Monoclinic Y2CuTiO6 from first principles

This crystal was derived from Y2MnTiO6 (P21/m; itself made from LaMnO3 by substitution) by replacing Mn by Cu.

How was it computed?
PBE: plane-wave DFT (VASP), gave the structure
PET-OMat-S: machine-learned potential, relaxed for itself

Computing times, on virtual CPUs of a shared server
Method | k-points | One run
PBE (VASP) | 6×4×5 | 8.4 min on 16 CPUs
PET-OMat-S | n/a | under 1 s on 1 CPU
One run is the wall time to compute the 20-atom cell from scratch, at fixed geometry with those k-points, plus any analysis of its bands, orbitals and charges, which differs between methods.

The density of states is a broadened average over interpolated bands, and can be 20% or more from the value at the Fermi level itself. PBE often misses the gap of magnetic compounds like this one. The spins were started parallel, and another order may lie lower.

Where are the atoms?
The crystal is monoclinic (P21/m). Its primitive cell in extended XYZ format, in Å:
20
Lattice="5.3479 0 -0.2157 0 7.4664 0 -0.2272 0 5.8422" pbc="T T T"
O 1.936 5.6 2.576
O 0.424 5.6 5.62
O 3.185 1.867 3.051
O 4.697 1.867 0.006
O 3.446 7.033 4.568
O 4.153 4.171 1.826
O 1.675 3.3 1.058
O 0.968 0.438 3.801
O 1.675 0.433 1.058
O 0.968 3.295 3.801
O 3.446 4.166 4.568
O 4.153 7.028 1.826
Ti 2.56 0 2.813
Ti 2.56 3.733 2.813
Cu 0 3.733 0
Cu 0 0 0
Y 2.834 5.6 0.33
Y 5.195 5.6 3.247
Y 2.287 1.867 5.297
Y -0.074 1.867 2.379

What is known of its stability?
At 0 K, PET-OMat-S finds no imaginary vibration in a supercell of 80 atoms.

What does the calculation predict?
Property | PBE | PET-OMat-S
Formation energy (eV/atom) | −2.825 | n/a
Spin moment per atom (μB) | 0.03 | n/a
Volume per atom (Å³) | 11.65 | 11.67
Bulk modulus (GPa) | n/a | 151
Density of states within 0.4 eV of E_F (states/eV per atom) | 0.18 | n/a

It has no band gap in PBE, and the states at the Fermi level are mainly Cu d and O p.